Relaxed structures: LaSn2Pb

In LaSn2Pb, every La atom was replaced by Ca, Y or Nd. Each began in the structure of LaSn2Pb, and the atoms and the lattice relaxed within its symmetry.

LaSn2Pb (P4/mmm), relaxed in LDA (CP2K):
{"group": "P4/mmm", "cell": {"a": 4.75, "c": 4.755}, "sites": [["La", "1a", 0, 0, 0], ["Pb", "1c", 0.5, 0.5, 0], ["Sn", "2e", 0, 0.5, 0.5]]}

YSn2Pb (P4/mmm), relaxed in LDA (CP2K):
{"group": "P4/mmm", "cell": {"a": 4.627, "c": 4.679}, "sites": [["Pb", "1c", 0.5, 0.5, 0], ["Sn", "2e", 0, 0.5, 0.5], ["Y", "1a", 0, 0, 0]]}

CaSn2Pb (P4/mmm), held on the lattice of LaSn2Pb, relaxed in PBE (VASP):
{"group": "P4/mmm", "cell": {"a": 4.876, "c": 4.865}, "sites": [["Ca", "1a", 0, 0, 0], ["Pb", "1c", 0.5, 0.5, 0], ["Sn", "2e", 0, 0.5, 0.5]]}
